Relaxed structures: Se

Hydrostatic pressure was applied to Se. The atoms and the lattice relaxed at each pressure.

Se (C2/m), relaxed in vdW-DF2 (VASP):
{"group": "C2/m", "cell": {"a": 7.841, "b": 4.393, "c": 4.938, "beta": 128.36}, "sites": [["Se", "4i", 0.1819, 0, 0.2383]]}

Se (C2/m), at 1 GPa, relaxed in rVV10 (VASP):
{"group": "C2/m", "cell": {"a": 7.22, "b": 3.929, "c": 4.565, "beta": 122.35}, "sites": [["Se", "4i", 0.1815, 0, 0.2425]]}

Se (C2/m), at 1 GPa, relaxed in HSE06+D3(BJ) (our DFT code) (doubtful: it relaxed to a cell whose proportions differ from the given one's by over 8%):
{"group": "C2/m", "cell": {"a": 7.019, "b": 3.534, "c": 4.54, "beta": 122.29}, "sites": [["Se", "4i", 0.1814, 0, 0.2469]]}

Se (C2/m), at 2 GPa, relaxed in rVV10 (VASP):
{"group": "C2/m", "cell": {"a": 7.071, "b": 3.853, "c": 4.503, "beta": 121.07}, "sites": [["Se", "4i", 0.1828, 0, 0.2438]]}

Se (C2/m), at 3 GPa, relaxed in rVV10 (VASP):
{"group": "C2/m", "cell": {"a": 6.953, "b": 3.776, "c": 4.45, "beta": 119.81}, "sites": [["Se", "4i", 0.1839, 0, 0.2453]]}

Se (C2/m), at 4 GPa, relaxed in rVV10 (VASP):
{"group": "C2/m", "cell": {"a": 6.978, "b": 3.621, "c": 3.71, "beta": 92.31}, "sites": [["Se", "4i", 0.2006, 0, 0.2532]]}

Se (C2/m), at 4 GPa, relaxed in vdW-DF2 (VASP):
{"group": "C2/m", "cell": {"a": 7.409, "b": 3.721, "c": 3.864, "beta": 99.41}, "sites": [["Se", "4i", 0.2004, 0, 0.2805]]}

Se (C2/m), at 4 GPa, relaxed in r2SCAN+D3(BJ) (our DFT code):
{"group": "C2/m", "cell": {"a": 7.075, "b": 3.557, "c": 3.602, "beta": 94.6}, "sites": [["Se", "4i", 0.2033, 0, 0.2676]]}

Se (C2/m), at 4 GPa, relaxed in HSE06+D3(BJ) (our DFT code):
{"group": "C2/m", "cell": {"a": 6.923, "b": 3.493, "c": 3.611, "beta": 95.38}, "sites": [["Se", "4i", 0.2016, 0, 0.2773]]}
